Relaxed structures: SrCuP

One point defect at a time was put into SrCuP: P vacancy; Cu-on-P antisite; He interstitial. The perfect cell has 24 atoms. Its lattice was held, and the atoms relaxed.

SrCuP (P-6m2), relaxed in r2SCAN+SOC:
{"group": "P-6m2", "cell": {"a": 4.071, "c": 4.338}, "sites": [["Cu", "1b", 0, 0, 0.5], ["P", "1d", "1/3", "2/3", 0.5], ["Sr", "1e", "2/3", "1/3", 0]]}

A neutral P vacancy in SrCuP (P-6m2), 24-atom cell, relaxed in r2SCAN:
{"group": "P-6m2", "cell": {"a": 8.143, "c": 8.675}, "sites": [["Cu", "1c", "1/3", "2/3", 0], ["Cu", "1d", "1/3", "2/3", 0.5], ["Cu", "3j", 0.3788, 0.1894, 0], ["Cu", "3k", 0.3307, 0.1653, 0.5], ["P", "1b", 0, 0, 0.5], ["P", "3j", 0.007, 0.5035, 0], ["P", "3k", 0.0023, 0.5011, 0.5], ["Sr", "2i", "2/3", "1/3", 0.2666], ["Sr", "6n", 0.1669, 0.3339, 0.2506]]}

A neutral P vacancy in SrCuP (P-6m2), 24-atom cell, relaxed in PBEsol:
{"group": "P-6m2", "cell": {"a": 8.054, "c": 8.603}, "sites": [["Cu", "1c", "1/3", "2/3", 0], ["Cu", "1d", "1/3", "2/3", 0.5], ["Cu", "3j", 0.3741, 0.187, 0], ["Cu", "3k", 0.3311, 0.1655, 0.5], ["P", "1b", 0, 0, 0.5], ["P", "3j", 0.0074, 0.5037, 0], ["P", "3k", 0.002, 0.501, 0.5], ["Sr", "2i", "2/3", "1/3", 0.2646], ["Sr", "6n", 0.167, 0.3339, 0.2504]]}

A neutral P vacancy in SrCuP (P-6m2), 24-atom cell, relaxed in r2SCAN+SOC:
{"group": "P-6m2", "cell": {"a": 8.143, "c": 8.676}, "sites": [["Cu", "1c", "1/3", "2/3", 0], ["Cu", "1d", "1/3", "2/3", 0.5], ["Cu", "3j", 0.3779, 0.1889, 0], ["Cu", "3k", 0.3307, 0.1653, 0.5], ["P", "1b", 0, 0, 0.5], ["P", "3j", 0.0068, 0.5034, 0], ["P", "3k", 0.0022, 0.5011, 0.5], ["Sr", "2i", "2/3", "1/3", 0.2663], ["Sr", "6n", 0.1669, 0.3337, 0.2505]]}

A neutral Cu-on-P antisite in SrCuP (P-6m2), 24-atom cell, relaxed in r2SCAN:
{"group": "P-6m2", "cell": {"a": 8.143, "c": 8.675}, "sites": [["Cu", "1a", 0, 0, 0], ["Cu", "1c", "1/3", "2/3", 0], ["Cu", "1d", "1/3", "2/3", 0.5], ["Cu", "3j", 0.3529, 0.1764, 0], ["Cu", "3k", 0.3319, 0.1659, 0.5], ["P", "1b", 0, 0, 0.5], ["P", "3j", 0.0028, 0.5014, 0], ["P", "3k", 0.0006, 0.5003, 0.5], ["Sr", "2i", "2/3", "1/3", 0.2579], ["Sr", "6n", 0.1678, 0.3355, 0.251]]}

A neutral Cu-on-P antisite in SrCuP (P-6m2), 24-atom cell, relaxed in PBEsol:
{"group": "P-6m2", "cell": {"a": 8.054, "c": 8.603}, "sites": [["Cu", "1a", 0, 0, 0], ["Cu", "1c", "1/3", "2/3", 0], ["Cu", "1d", "1/3", "2/3", 0.5], ["Cu", "3j", 0.3537, 0.1768, 0], ["Cu", "3k", 0.332, 0.166, 0.5], ["P", "1b", 0, 0, 0.5], ["P", "3j", 0.0037, 0.5019, 0], ["P", "3k", 0.0006, 0.5003, 0.5], ["Sr", "2i", "2/3", "1/3", 0.2578], ["Sr", "6n", 0.1677, 0.3354, 0.2508]]}

A neutral Cu-on-P antisite in SrCuP (P-6m2), 24-atom cell, relaxed in r2SCAN+SOC:
{"group": "P-6m2", "cell": {"a": 8.143, "c": 8.676}, "sites": [["Cu", "1a", 0, 0, 0], ["Cu", "1c", "1/3", "2/3", 0], ["Cu", "1d", "1/3", "2/3", 0.5], ["Cu", "3j", 0.3529, 0.1765, 0], ["Cu", "3k", 0.332, 0.166, 0.5], ["P", "1b", 0, 0, 0.5], ["P", "3j", 0.003, 0.5015, 0], ["P", "3k", 0.0006, 0.5003, 0.5], ["Sr", "2i", "2/3", "1/3", 0.258], ["Sr", "6n", 0.1678, 0.3355, 0.2513]]}

A neutral He interstitial in SrCuP (P-6m2), 24-atom cell, relaxed in r2SCAN:
{"group": "P-6m2", "cell": {"a": 8.143, "c": 8.675}, "sites": [["Cu", "2i", "2/3", "1/3", 0.2356], ["Cu", "6n", 0.1664, 0.3329, 0.2493], ["He", "1f", "2/3", "1/3", 0.5], ["P", "2h", "1/3", "2/3", 0.2506], ["P", "6n", 0.3329, 0.1664, 0.2491], ["Sr", "1a", 0, 0, 0], ["Sr", "1b", 0, 0, 0.5], ["Sr", "3j", 0.0011, 0.5005, 0], ["Sr", "3k", 0.0065, 0.5033, 0.5]]}

A neutral He interstitial in SrCuP (P-6m2), 24-atom cell, relaxed in PBEsol:
{"group": "P-6m2", "cell": {"a": 8.054, "c": 8.603}, "sites": [["Cu", "2g", 0, 0, 0.2352], ["Cu", "6n", 0.0002, 0.5001, 0.2494], ["He", "1b", 0, 0, 0.5], ["P", "2i", "2/3", "1/3", 0.2507], ["P", "6n", 0.1669, 0.3338, 0.2491], ["Sr", "1c", "1/3", "2/3", 0], ["Sr", "1d", "1/3", "2/3", 0.5], ["Sr", "3j", 0.3348, 0.1674, 0], ["Sr", "3k", 0.34, 0.17, 0.5]]}

A neutral He interstitial in SrCuP (P-6m2), 24-atom cell, relaxed in r2SCAN+SOC:
{"group": "P-6m2", "cell": {"a": 8.143, "c": 8.676}, "sites": [["Cu", "2i", "2/3", "1/3", 0.2356], ["Cu", "6n", 0.1664, 0.3329, 0.2493], ["He", "1f", "2/3", "1/3", 0.5], ["P", "2h", "1/3", "2/3", 0.2506], ["P", "6n", 0.3329, 0.1664, 0.2491], ["Sr", "1a", 0, 0, 0], ["Sr", "1b", 0, 0, 0.5], ["Sr", "3j", 0.001, 0.5005, 0], ["Sr", "3k", 0.0065, 0.5033, 0.5]]}
